Trigonal Pt3Se8 from first principles

Pt3Se8 was derived from Ni3O8 (R-3) by replacing Ni by Pt, then replacing O by Se.

Method
r2SCAN: meta-GGA DFT (our DFT code), gave the structure
HSE06: hybrid DFT (our DFT code), relaxed for itself
PBEsol: plane-wave DFT (our DFT code), relaxed for itself

Computing times, on virtual CPUs of a shared AMD EPYC server
Method | k-points | One run
r2SCAN (our DFT code) | 6×6×6 | 1.8 min on 1 CPU
PBEsol (our DFT code) | 6×6×6 | 58 s on 1 CPU
r2SCAN-L (VASP) | 6×6×6 | not given
r2SCAN+D3(BJ)-ATM (our DFT code) | 6×6×6 | 98 s on 2 CPUs
HISS (our DFT code) | 6×6×6 | 64 s on 12 CPUs
HSE06 (our DFT code) | 6×6×6 | 58 s on 12 CPUs
One run is the wall time to compute the 11-atom cell from scratch, at fixed geometry with those k-points, plus any analysis of its bands, orbitals and charges, which differs between methods.

HSE06 tends to make a metal's bands too wide and its moments too large, so a GGA is often nearer to measurement. The density of states is a broadened average over interpolated bands, and can be 20% or more from the value at the Fermi level itself.

Structure
The crystal is trigonal (R-3). Its primitive cell in JSON:
{"lattice_angstrom": [[4.3838, 2.531, 3.4765], [-4.3838, 2.531, 3.4765], [0.0, -5.0619, 3.4765]], "species": ["Se", "Se", "Se", "Se", "Se", "Se", "Se", "Se", "Pt", "Pt", "Pt"], "fractional": [[0.1429, 0.1429, 0.1429], [0.8571, 0.8571, 0.8571], [0.113, 0.3859, 0.6197], [0.887, 0.6141, 0.3803], [0.6197, 0.113, 0.3859], [0.3803, 0.887, 0.6141], [0.3859, 0.6197, 0.113], [0.6141, 0.3803, 0.887], [0.0, 0.0, 0.5], [0.5, 0.0, 0.0], [0.0, 0.5, 0.0]]}

Stability
At 0 K, r2SCAN finds no imaginary vibration at the zone centre.

Properties
Formation energy (eV/atom): r2SCAN gives −0.220, HSE06 gives −0.213, PBEsol gives −0.240
Volume per atom (Å³): r2SCAN gives 21.04, HSE06 gives 20.72, PBEsol gives 19.75
Bulk modulus (GPa): HSE06 gives 77, PBEsol gives 14
Density of states within 0.4 eV of E_F (states/eV per atom): r2SCAN gives 0.46, HSE06 gives 0.30, PBEsol gives 0.55

It has no band gap in r2SCAN, and the states at the Fermi level are mainly Se p and Pt d. It has none in HISS or HSE06 either. Local-orbital vdW-DF2 in the program SIESTA disagrees on the volume per atom, giving 24.10 Å³.